Relaxed structures: ZrTa3C4

In ZrTa3C4, every Ta atom was replaced by Ti, V or Nb. Each began in the structure of ZrTa3C4, and the atoms and the lattice relaxed within its symmetry.

ZrTa3C4 (Pm-3m), relaxed in WC (GPAW):
{"group": "Pm-3m", "cell": {"a": 4.496}, "sites": [["C", "1b", 0.5, 0.5, 0.5], ["C", "3d", 0, 0, 0.5], ["Ta", "3c", 0, 0.5, 0.5], ["Zr", "1a", 0, 0, 0]]}

ZrTa3C4 (Pm-3m), relaxed in OFR2 (VASP):
{"group": "Pm-3m", "cell": {"a": 4.511}, "sites": [["C", "1b", 0.5, 0.5, 0.5], ["C", "3d", 0, 0, 0.5], ["Ta", "3c", 0, 0.5, 0.5], ["Zr", "1a", 0, 0, 0]]}

ZrTa3C4 (Pm-3m), relaxed in HISS+SOC (our DFT code):
{"group": "Pm-3m", "cell": {"a": 4.488}, "sites": [["C", "1b", 0.5, 0.5, 0.5], ["C", "3d", 0, 0, 0.5], ["Ta", "3c", 0, 0.5, 0.5], ["Zr", "1a", 0, 0, 0]]}

ZrTa3C4 (Pm-3m), relaxed in optB88-vdW (CP2K):
{"group": "Pm-3m", "cell": {"a": 4.527}, "sites": [["C", "1b", 0.5, 0.5, 0.5], ["C", "3d", 0, 0, 0.5], ["Ta", "3c", 0, 0.5, 0.5], ["Zr", "1a", 0, 0, 0]]}

ZrTi3C4 (Pm-3m), relaxed in WC (GPAW):
{"group": "Pm-3m", "cell": {"a": 4.409}, "sites": [["C", "1b", 0.5, 0.5, 0.5], ["C", "3d", 0, 0, 0.5], ["Ti", "3c", 0, 0.5, 0.5], ["Zr", "1a", 0, 0, 0]]}

ZrTi3C4 (Pm-3m), relaxed in r2SCAN (our DFT code):
{"group": "Pm-3m", "cell": {"a": 4.441}, "sites": [["C", "1b", 0.5, 0.5, 0.5], ["C", "3d", 0, 0, 0.5], ["Ti", "3c", 0, 0.5, 0.5], ["Zr", "1a", 0, 0, 0]]}

ZrTi3C4 (Pm-3m), relaxed in HSE06 (our DFT code):
{"group": "Pm-3m", "cell": {"a": 4.418}, "sites": [["C", "1b", 0.5, 0.5, 0.5], ["C", "3d", 0, 0, 0.5], ["Ti", "3c", 0, 0.5, 0.5], ["Zr", "1a", 0, 0, 0]]}

ZrTi3C4 (Pm-3m), relaxed in HISS+SOC (our DFT code):
{"group": "Pm-3m", "cell": {"a": 4.407}, "sites": [["C", "1b", 0.5, 0.5, 0.5], ["C", "3d", 0, 0, 0.5], ["Ti", "3c", 0, 0.5, 0.5], ["Zr", "1a", 0, 0, 0]]}

ZrTi3C4 (Pm-3m), relaxed in optB88-vdW (CP2K):
{"group": "Pm-3m", "cell": {"a": 4.454}, "sites": [["C", "1b", 0.5, 0.5, 0.5], ["C", "3d", 0, 0, 0.5], ["Ti", "3c", 0, 0.5, 0.5], ["Zr", "1a", 0, 0, 0]]}

ZrV3C4 (Pm-3m), relaxed in WC (GPAW):
{"group": "Pm-3m", "cell": {"a": 4.289}, "sites": [["C", "1b", 0.5, 0.5, 0.5], ["C", "3d", 0, 0, 0.5], ["V", "3c", 0, 0.5, 0.5], ["Zr", "1a", 0, 0, 0]]}

ZrV3C4 (Pm-3m), relaxed in r2SCAN (our DFT code):
{"group": "Pm-3m", "cell": {"a": 4.31}, "sites": [["C", "1b", 0.5, 0.5, 0.5], ["C", "3d", 0, 0, 0.5], ["V", "3c", 0, 0.5, 0.5], ["Zr", "1a", 0, 0, 0]]}

ZrV3C4 (Pm-3m), relaxed in HSE06 (our DFT code):
{"group": "Pm-3m", "cell": {"a": 4.275}, "sites": [["C", "1b", 0.5, 0.5, 0.5], ["C", "3d", 0, 0, 0.5], ["V", "3c", 0, 0.5, 0.5], ["Zr", "1a", 0, 0, 0]]}

ZrV3C4 (Pm-3m), relaxed in HISS+SOC (our DFT code):
{"group": "Pm-3m", "cell": {"a": 4.259}, "sites": [["C", "1b", 0.5, 0.5, 0.5], ["C", "3d", 0, 0, 0.5], ["V", "3c", 0, 0.5, 0.5], ["Zr", "1a", 0, 0, 0]]}

ZrV3C4 (Pm-3m), relaxed in optB88-vdW (CP2K):
{"group": "Pm-3m", "cell": {"a": 4.334}, "sites": [["C", "1b", 0.5, 0.5, 0.5], ["C", "3d", 0, 0, 0.5], ["V", "3c", 0, 0.5, 0.5], ["Zr", "1a", 0, 0, 0]]}

ZrNb3C4 (Pm-3m), relaxed in WC (GPAW):
{"group": "Pm-3m", "cell": {"a": 4.5}, "sites": [["C", "1b", 0.5, 0.5, 0.5], ["C", "3d", 0, 0, 0.5], ["Nb", "3c", 0, 0.5, 0.5], ["Zr", "1a", 0, 0, 0]]}

ZrNb3C4 (Pm-3m), relaxed in OFR2 (VASP):
{"group": "Pm-3m", "cell": {"a": 4.521}, "sites": [["C", "1b", 0.5, 0.5, 0.5], ["C", "3d", 0, 0, 0.5], ["Nb", "3c", 0, 0.5, 0.5], ["Zr", "1a", 0, 0, 0]]}

ZrNb3C4 (Pm-3m), relaxed in HSE06 (our DFT code):
{"group": "Pm-3m", "cell": {"a": 4.507}, "sites": [["C", "1b", 0.5, 0.5, 0.5], ["C", "3d", 0, 0, 0.5], ["Nb", "3c", 0, 0.5, 0.5], ["Zr", "1a", 0, 0, 0]]}

ZrNb3C4 (Pm-3m), relaxed in HISS+SOC (our DFT code):
{"group": "Pm-3m", "cell": {"a": 4.496}, "sites": [["C", "1b", 0.5, 0.5, 0.5], ["C", "3d", 0, 0, 0.5], ["Nb", "3c", 0, 0.5, 0.5], ["Zr", "1a", 0, 0, 0]]}

ZrNb3C4 (Pm-3m), relaxed in optB88-vdW (CP2K):
{"group": "Pm-3m", "cell": {"a": 4.558}, "sites": [["C", "1b", 0.5, 0.5, 0.5], ["C", "3d", 0, 0, 0.5], ["Nb", "3c", 0, 0.5, 0.5], ["Zr", "1a", 0, 0, 0]]}

ZrV3C4 (Pm-3m), held on the lattice of ZrTa3C4, relaxed in PBEsol (our DFT code):
{"group": "Pm-3m", "cell": {"a": 4.49}, "sites": [["C", "1b", 0.5, 0.5, 0.5], ["C", "3d", 0, 0, 0.5], ["V", "3c", 0, 0.5, 0.5], ["Zr", "1a", 0, 0, 0]]}

ZrV3C4 (Pm-3m), held on the lattice of ZrTa3C4, relaxed in WC (GPAW):
{"group": "Pm-3m", "cell": {"a": 4.496}, "sites": [["C", "1b", 0.5, 0.5, 0.5], ["C", "3d", 0, 0, 0.5], ["V", "3c", 0, 0.5, 0.5], ["Zr", "1a", 0, 0, 0]]}

ZrV3C4 (Pm-3m), held on the lattice of ZrTa3C4, relaxed in r2SCAN (our DFT code):
{"group": "Pm-3m", "cell": {"a": 4.516}, "sites": [["C", "1b", 0.5, 0.5, 0.5], ["C", "3d", 0, 0, 0.5], ["V", "3c", 0, 0.5, 0.5], ["Zr", "1a", 0, 0, 0]]}

ZrV3C4 (Pm-3m), held on the lattice of ZrTa3C4, relaxed in HSE06 (our DFT code):
{"group": "Pm-3m", "cell": {"a": 4.501}, "sites": [["C", "1b", 0.5, 0.5, 0.5], ["C", "3d", 0, 0, 0.5], ["V", "3c", 0, 0.5, 0.5], ["Zr", "1a", 0, 0, 0]]}

ZrV3C4 (Pm-3m), held on the lattice of ZrTa3C4, relaxed in HISS+SOC (our DFT code):
{"group": "Pm-3m", "cell": {"a": 4.488}, "sites": [["C", "1b", 0.5, 0.5, 0.5], ["C", "3d", 0, 0, 0.5], ["V", "3c", 0, 0.5, 0.5], ["Zr", "1a", 0, 0, 0]]}

ZrV3C4 (Pm-3m), held on the lattice of ZrTa3C4, relaxed in optB88-vdW (CP2K):
{"group": "Pm-3m", "cell": {"a": 4.527}, "sites": [["C", "1b", 0.5, 0.5, 0.5], ["C", "3d", 0, 0, 0.5], ["V", "3c", 0, 0.5, 0.5], ["Zr", "1a", 0, 0, 0]]}
